Relaxed structures: TaWTe4

Shear strain was applied to TaWTe4 between [1-100] and [0001]. The strain is the decrease of the right angle between them, in hundredths of a radian. Only the atoms relaxed in the strained cells.

TaWTe4 (P-6m2), +0.75% shear strain between [1-100] and [0001], relaxed in rev-vdW-DF2 (VASP):
{"group": "Cm", "cell": {"a": 6.244, "b": 3.605, "c": 13.962, "beta": 90.43}, "sites": [["Ta", "2a", 0.1664, 0.5, 0], ["Te", "2a", 0.165, 0.5, 0.3714], ["Te", "2a", 0.1689, 0.5, 0.6286], ["Te", "2a", 0.3311, 0, 0.8667], ["Te", "2a", 0.335, 0, 0.1332], ["W", "2a", 0.3336, 0, 0.5]]}

TaWTe4 (P-6m2), +1.5% shear strain between [1-100] and [0001], relaxed in rev-vdW-DF2 (VASP):
{"group": "Cm", "cell": {"a": 6.244, "b": 3.605, "c": 13.963, "beta": 90.86}, "sites": [["Ta", "2a", 0.1661, 0.5, 0], ["Te", "2a", 0.1633, 0.5, 0.3714], ["Te", "2a", 0.1712, 0.5, 0.6286], ["Te", "2a", 0.3287, 0, 0.8668], ["Te", "2a", 0.3368, 0, 0.1332], ["W", "2a", 0.3339, 0, 0.5]]}

TaWTe4 (P-6m2), +2.25% shear strain between [1-100] and [0001], relaxed in rev-vdW-DF2 (VASP):
{"group": "Cm", "cell": {"a": 6.244, "b": 3.605, "c": 13.963, "beta": 91.29}, "sites": [["Ta", "2a", 0.1652, 0.5, 0], ["Te", "2a", 0.1622, 0.5, 0.3713], ["Te", "2a", 0.1741, 0.5, 0.6286], ["Te", "2a", 0.3259, 0, 0.8668], ["Te", "2a", 0.3378, 0, 0.1333], ["W", "2a", 0.3348, 0, 0.5]]}
